Relaxed structures: VFeGa

In VFeGa, every V atom was replaced by Ti or Mo. Each began in the structure of VFeGa, and the atoms and the lattice relaxed within its symmetry.

VFeGa (I4mm), relaxed in PBEsol (our DFT code):
{"group": "I4mm", "cell": {"a": 2.843, "c": 8.984}, "sites": [["Fe", "2a", 0, 0, 0.6447], ["Ga", "2a", 0, 0, 0.3122], ["V", "2a", 0, 0, 0.0002]]}

VFeGa (I4mm), relaxed in HSE06 (our DFT code):
{"group": "I4mm", "cell": {"a": 2.822, "c": 9.14}, "sites": [["Fe", "2a", 0, 0, 0.6439], ["Ga", "2a", 0, 0, 0.3116], ["V", "2a", 0, 0, 0.0016]]}

VFeGa (I4mm), relaxed in HSEsol (our DFT code):
{"group": "I4mm", "cell": {"a": 2.797, "c": 9.055}, "sites": [["Fe", "2a", 0, 0, 0.6441], ["Ga", "2a", 0, 0, 0.3114], ["V", "2a", 0, 0, 0.0015]]}

VFeGa (I4mm), relaxed in BLYP (SIESTA):
{"group": "I4mm", "cell": {"a": 2.907, "c": 9.379}, "sites": [["Fe", "2a", 0, 0, 0.6426], ["Ga", "2a", 0, 0, 0.3125], ["V", "2a", 0, 0, 0.002]]}

TiFeGa (I4mm), spin-polarized, relaxed in PBEsol (our DFT code):
{"group": "I4mm", "cell": {"a": 3.094, "c": 8.3}, "sites": [["Fe", "2a", 0, 0, 0.6494], ["Ga", "2a", 0, 0, 0.3114], ["Ti", "2a", 0, 0, 0.9963]]}

TiFeGa (I4mm), spin-polarized, relaxed in BLYP (SIESTA):
{"group": "I4mm", "cell": {"a": 3.212, "c": 8.46}, "sites": [["Fe", "2a", 0, 0, 0.6472], ["Ga", "2a", 0, 0, 0.3132], ["Ti", "2a", 0, 0, 0.9967]]}

MoFeGa (I4mm), relaxed in r2SCAN (our DFT code) (doubtful):
{"group": "I4mm", "cell": {"a": 2.833, "c": 9.711}, "sites": [["Fe", "2a", 0, 0, 0.6569], ["Ga", "2a", 0, 0, 0.3043], ["Mo", "2a", 0, 0, 0.9959]]}

MoFeGa (I4mm), relaxed in HSE06 (our DFT code) (doubtful):
{"group": "I4mm", "cell": {"a": 2.815, "c": 9.727}, "sites": [["Fe", "2a", 0, 0, 0.6569], ["Ga", "2a", 0, 0, 0.3034], ["Mo", "2a", 0, 0, 0.9967]]}

MoFeGa (I4mm), relaxed in HSEsol (our DFT code) (doubtful):
{"group": "I4mm", "cell": {"a": 2.79, "c": 9.662}, "sites": [["Fe", "2a", 0, 0, 0.6575], ["Ga", "2a", 0, 0, 0.3031], ["Mo", "2a", 0, 0, 0.9965]]}

MoFeGa (I4mm), relaxed in BLYP (SIESTA) (doubtful):
{"group": "I4mm", "cell": {"a": 2.897, "c": 10.036}, "sites": [["Fe", "2a", 0, 0, 0.6542], ["Ga", "2a", 0, 0, 0.3058], ["Mo", "2a", 0, 0, 0.9971]]}

TiFeGa (I4mm), held on the lattice of VFeGa, relaxed in r2SCAN (our DFT code):
{"group": "I4mm", "cell": {"a": 2.848, "c": 9.057}, "sites": [["Fe", "2a", 0, 0, 0.6543], ["Ga", "2a", 0, 0, 0.3035], ["Ti", "2a", 0, 0, 0.9993]]}

TiFeGa (I4mm), held on the lattice of VFeGa, relaxed in PBEsol (our DFT code):
{"group": "I4mm", "cell": {"a": 2.843, "c": 8.983}, "sites": [["Fe", "2a", 0, 0, 0.6537], ["Ga", "2a", 0, 0, 0.3043], ["Ti", "2a", 0, 0, 0.9991]]}

TiFeGa (I4mm), held on the lattice of VFeGa, relaxed in HSE06 (our DFT code):
{"group": "I4mm", "cell": {"a": 2.822, "c": 9.141}, "sites": [["Fe", "2a", 0, 0, 0.6536], ["Ga", "2a", 0, 0, 0.3026], ["Ti", "2a", 0, 0, 0.0009]]}

TiFeGa (I4mm), held on the lattice of VFeGa, relaxed in HSEsol (our DFT code):
{"group": "I4mm", "cell": {"a": 2.797, "c": 9.054}, "sites": [["Fe", "2a", 0, 0, 0.6537], ["Ga", "2a", 0, 0, 0.3026], ["Ti", "2a", 0, 0, 0.0008]]}

TiFeGa (I4mm), held on the lattice of VFeGa, relaxed in BLYP (SIESTA):
{"group": "I4mm", "cell": {"a": 2.907, "c": 9.378}, "sites": [["Fe", "2a", 0, 0, 0.6511], ["Ga", "2a", 0, 0, 0.3047], ["Ti", "2a", 0, 0, 0.0013]]}
